Relaxed structures: GaSb

Films of GaSb were cut with (0001), (11-20) or (10-11) faces. Each has the bulk's composition, and bare surfaces. The in-plane lattice was held at the bulk's, and all atoms relaxed.

The (0001) surface of GaSb (R-3m), 14.2 Å film, relaxed in r2SCAN:
8
Lattice="4.3441 0 0 -2.172 3.7621 0 0 0 24.3621" pbc="T T F"
Sb 2.172 1.254 6.582
Ga 0 2.508 7.347
Ga 0 2.508 9.858
Sb 0 0 10.758
Sb 0 0 13.604
Ga 2.172 1.254 14.504
Ga 2.172 1.254 17.016
Sb 0 2.508 17.78

The (0001) surface of GaSb (R-3m), 14.2 Å film, relaxed in PBEsol:
8
Lattice="4.3276 0 0 -2.1638 3.7478 0 0 0 24.3621" pbc="T T F"
Sb 2.164 1.249 6.589
Ga 0 2.499 7.363
Ga 0 2.499 9.861
Sb 0 0 10.762
Sb 0 0 13.6
Ga 2.164 1.249 14.501
Ga 2.164 1.249 16.999
Sb 0 2.499 17.773

The (11-20) surface of GaSb (R-3m), 8.7 Å film, relaxed in r2SCAN:
16
Lattice="7.5407 -0.0034 0 -2.4993 7.0969 0 0 0 19.4913" pbc="T T F"
Sb 5.173 0.312 6.186
Sb -0.132 6.781 6.186
Ga 5.317 2.793 6.981
Ga -0.276 4.301 6.981
Ga 1.195 0.302 8.515
Ga 3.846 6.792 8.515
Sb 1.214 3.011 8.747
Sb 3.827 4.082 8.747
Sb 5.077 0.534 10.744
Sb -0.035 6.559 10.744
Ga 5.096 3.243 10.976
Ga -0.055 3.85 10.976
Ga 0.974 0.752 12.511
Ga 4.067 6.341 12.511
Sb 1.118 3.233 13.306
Sb 3.924 3.861 13.306

The (11-20) surface of GaSb (R-3m), 8.7 Å film, relaxed in PBEsol:
16
Lattice="7.5218 0 0 -2.4898 7.07 0 0 0 19.4913" pbc="T T F"
Sb 5.16 0.307 6.186
Sb -0.128 6.763 6.186
Ga 5.314 2.769 7.024
Ga -0.282 4.301 7.024
Ga 1.196 0.282 8.516
Ga 3.836 6.788 8.516
Sb 1.215 2.986 8.758
Sb 3.817 4.084 8.758
Sb 5.062 0.549 10.733
Sb -0.03 6.521 10.733
Ga 5.081 3.253 10.975
Ga -0.049 3.817 10.975
Ga 0.963 0.766 12.467
Ga 4.069 6.304 12.467
Sb 1.117 3.228 13.305
Sb 3.915 3.842 13.305

The (10-11) surface of GaSb (R-3m), 11.1 Å film, relaxed in r2SCAN:
12
Lattice="7.5407 -0.0029 0 -1.2497 4.1605 0 0 0 23.5826" pbc="T T F"
Sb 3.008 3.172 7.088
Ga 5.08 1.526 7.602
Ga 0.007 2.27 8.263
Sb 1.184 0.356 9.721
Sb 3.9 1.171 10.123
Ga 3.887 3.435 11.551
Ga 6.2 4.13 12.032
Sb -0.105 2.236 13.459
Sb 2.611 3.052 13.862
Ga 3.788 1.138 15.32
Ga 6.256 1.879 15.98
Sb 0.787 0.236 16.495

The (10-11) surface of GaSb (R-3m), 11.1 Å film, relaxed in PBEsol:
12
Lattice="7.5218 0 0 -1.2449 4.1447 0 0 0 23.5826" pbc="T T F"
Sb 2.982 3.155 7.214
Ga 5.11 1.535 7.595
Ga 0.064 2.279 8.267
Sb 1.175 0.353 9.742
Sb 3.895 1.17 10.101
Ga 3.879 3.424 11.535
Ga 6.185 4.117 12.047
Sb -0.108 2.227 13.481
Sb 2.612 3.044 13.84
Ga 3.723 1.118 15.316
Ga 6.199 1.862 15.987
Sb 0.805 0.242 16.368
